Relaxed structures: Ag2CdGeS4

In Ag2CdGeS4, a fraction x of the Ge atoms was replaced by Sn. Every composition used one cell of 16 atoms with 2 of these sites, and the atoms and the lattice relaxed.

Ag2CdGeS4 (Pmn21), relaxed in HSE06 (VASP):
{"group": "Pmn2_1", "cell": {"a": 7.83, "b": 7.129, "c": 6.658}, "sites": [["Ag", "4b", 0.2437, 0.8292, 0.0036], ["Cd", "2a", 0, 0.6418, 0.5191], ["Ge", "2a", 0, 0.328, 0.0167], ["S", "2a", 0, 0.3219, 0.6833], ["S", "2a", 0, 0.6187, 0.134], ["S", "4b", 0.2304, 0.1726, 0.1227]]}

Ag4Cd2SnGeS8 (Pm), relaxed in PBEsol (VASP):
{"group": "Pm", "cell": {"a": 6.642, "b": 7.884, "c": 7.028, "beta": 90.21}, "sites": [["Ag", "2c", 0.5062, 0.2642, 0.829], ["Ag", "2c", 0.9993, 0.2555, 0.1764], ["Cd", "1a", 0.5164, 0, 0.3472], ["Cd", "1b", 0.0222, 0.5, 0.6451], ["Ge", "1b", 0.5196, 0.5, 0.3288], ["S", "1a", 0.1341, 0, 0.3463], ["S", "1a", 0.6506, 0, 0.6824], ["S", "1b", 0.1826, 0.5, 0.3225], ["S", "1b", 0.6393, 0.5, 0.6262], ["S", "2c", 0.1324, 0.2466, 0.8417], ["S", "2c", 0.6281, 0.2699, 0.1687], ["Sn", "1a", 0.0143, 0, 0.6697]]}

Ag2CdSnS4 (Pmn21), relaxed in PBEsol (VASP):
{"group": "Pmn2_1", "cell": {"a": 8.009, "b": 7.09, "c": 6.699}, "sites": [["Ag", "4b", 0.2474, 0.8271, 0.0043], ["Cd", "2a", 0, 0.6551, 0.5188], ["S", "2a", 0, 0.3243, 0.6549], ["S", "2a", 0, 0.6521, 0.1393], ["S", "4b", 0.2438, 0.1608, 0.1338], ["Sn", "2a", 0, 0.3318, 0.0164]]}
